Computed properties of HfTi3Si2C2 (Pm)

HfTi3Si2C2 was derived from HfTi3Si2Ge2 (Pm; itself made from TiSi by substitution) by replacing Ge by C.

r2SCAN: meta-GGA DFT (VASP), gave the structure
PBE: plane-wave DFT (VASP), relaxed for itself

Computing times, on virtual CPUs of a shared server
Method | k-points | One run
r2SCAN (VASP) | 7×10×5 | not given
r2SCAN (GPAW) | 7×10×5 | 3.5 min on 8 CPUs
PBE (VASP) | 7×10×5 | not given
LAK (VASP) | 7×10×5 | not given
One run is the wall time to compute the 8-atom cell from scratch, at fixed geometry with those k-points, plus any analysis of its bands, orbitals and charges, which differs between methods.

The cell's proportions changed by 29% as it relaxed. The density of states is a broadened average over interpolated bands, and can be 20% or more from the value at the Fermi level itself. The formation energy's elemental references include diamond-cubic C.

Property | r2SCAN | PBE
Formation energy (eV/atom) | −0.583 | −0.527
Volume per atom (Å³) | 14.34 | 14.24
Density of states at E_F (states/eV per atom) | 0.47 | 0.55

It has no band gap in r2SCAN, and the states at the Fermi level are mainly Ti d. The machine-learned potential PET-OMAD-S has no result, as it relaxes the crystal to another structure.

The crystal is monoclinic (Pm). Its primitive cell in JSON:
{"lattice_angstrom": [[5.4967, 0.0, 0.8133], [0.0, 3.0699, 0.0], [1.1987, 0.0, 6.9764]], "species": ["Si", "Si", "Ti", "Ti", "Ti", "C", "C", "Hf"], "fractional": [[0.525, 0.0, 0.2992], [0.856, 0.5, 0.6961], [0.0091, 0.0, 0.3805], [0.3983, 0.5, 0.6218], [0.4188, 0.5, 0.0223], [0.3891, 0.0, 0.8231], [0.027, 0.5, 0.1827], [0.9707, 0.0, 0.9744]]}